Relaxed structures from a DFT study of InP (F-43m) with Bi on 1.56% of the P sites (3.1×10²⁰ cm⁻³); periodic array of neutral dopants, at the undoped r2SCAN+rVV10 lattice

They can include metastable forms, forms that only their symmetry keeps from distorting, and reference structures, such as a clean host or a free molecule. Many lattices were held, and may come from another functional.

A doped cell (1 Bi, 64 In and 63 P atoms), relaxed in r2SCAN on the undoped crystal's lattice:
128
Lattice="0 11.7714 11.7714 11.7714 0 11.7714 11.7714 11.7714 0" pbc="T T T"
In 0.003 0.003 0.005
In 2.94 2.94 0.005
In 5.887 5.887 0.001
In 8.828 8.828 0.001
P 1.471 1.471 1.476
P 4.415 4.415 1.471
P 7.357 7.357 1.471
P 10.299 10.299 1.471
In 5.884 2.948 2.945
In 2.948 5.884 2.945
In 8.828 5.887 2.942
In 5.887 8.828 2.942
In 11.767 8.831 2.945
In 8.831 11.767 2.945
P 4.415 1.472 4.414
P 1.472 4.415 4.414
P 7.357 4.415 4.413
P 4.415 7.357 4.413
P 10.299 7.357 4.413
P 7.357 10.299 4.413
P 13.242 10.3 4.414
P 10.3 13.242 4.414
In 2.943 2.943 5.886
In 8.824 2.94 5.889
In 5.884 5.884 5.881
In 11.774 5.891 5.889
In 2.94 8.824 5.889
In 8.831 8.831 5.881
In 5.891 11.774 5.889
In 11.772 11.772 5.886
P 7.357 7.357 7.343
P 7.353 1.471 7.357
P 4.415 4.415 7.357
P 10.256 4.458 7.352
P 1.471 7.353 7.357
P 13.243 7.361 7.357
P 4.458 10.256 7.352
P 10.3 10.3 7.357
P 16.186 10.3 7.358
P 7.361 13.243 7.357
P 13.243 13.243 7.357
P 10.3 16.186 7.358
In 8.824 0.003 8.825
In 5.885 2.945 8.83
In 2.945 5.885 8.83
In 8.804 5.91 8.831
In 14.711 5.891 8.825
In 0.003 8.824 8.825
In 5.91 8.804 8.831
In 11.77 8.829 8.83
In 17.655 8.831 8.833
In 8.829 11.77 8.83
In 14.714 11.772 8.828
In 5.891 14.711 8.825
In 11.772 14.714 8.828
In 8.831 17.655 8.833
In 11.635 3.079 8.965
In 3.079 11.635 8.965
P 10.256 1.466 10.344
P 7.356 4.416 10.302
P 13.248 4.458 10.344
P 4.416 7.356 10.302
P 10.298 7.358 10.302
P 16.187 7.357 10.301
P 1.466 10.256 10.344
P 7.358 10.298 10.302
P 13.243 10.3 10.3
P 19.129 10.299 10.301
P 4.458 13.248 10.344
P 10.3 13.243 10.3
P 16.186 13.242 10.3
P 7.357 16.187 10.301
P 13.242 16.186 10.3
P 10.299 19.129 10.301
In 5.886 5.886 11.771
In 11.769 5.91 11.796
In 8.829 8.829 11.771
In 14.719 8.831 11.769
In 5.91 11.769 11.796
In 11.77 11.77 11.771
In 17.655 11.767 11.769
In 8.831 14.719 11.769
In 14.716 14.716 11.771
In 20.575 14.716 11.796
In 11.767 17.655 11.769
In 14.716 20.575 11.796
P 10.298 4.416 13.244
P 7.357 7.357 13.243
P 13.257 7.357 13.243
P 4.416 10.298 13.244
P 10.298 10.298 13.242
P 16.187 10.299 13.243
P 13.243 13.243 13.239
P 19.129 13.229 13.243
P 7.357 13.257 13.243
P 10.299 16.187 13.243
P 16.188 16.188 13.242
P 13.229 19.129 13.243
In 11.77 2.945 14.715
In 8.829 5.886 14.714
In 5.886 8.829 14.714
In 11.769 8.804 14.69
In 2.945 11.77 14.715
In 8.804 11.769 14.69
In 14.711 11.774 14.709
In 11.774 14.711 14.709
In 17.682 14.716 14.69
In 14.716 17.682 14.69
P 13.248 10.256 16.142
P 10.256 13.248 16.142
P 16.23 13.238 16.142
P 13.238 16.23 16.142
P 10.298 7.356 16.184
P 7.356 10.298 16.184
P 19.13 16.188 16.184
P 16.188 19.13 16.184
In 11.635 11.635 17.521
In 14.851 14.851 17.521
In 11.77 5.885 17.655
In 5.885 11.77 17.655
In 20.6 14.716 17.655
In 17.682 17.682 17.655
In 14.716 20.6 17.655
In 20.575 20.575 17.655
P 10.256 10.256 19.134
Bi 13.243 13.243 19.129
P 16.23 16.23 19.134
P 19.129 19.129 19.143
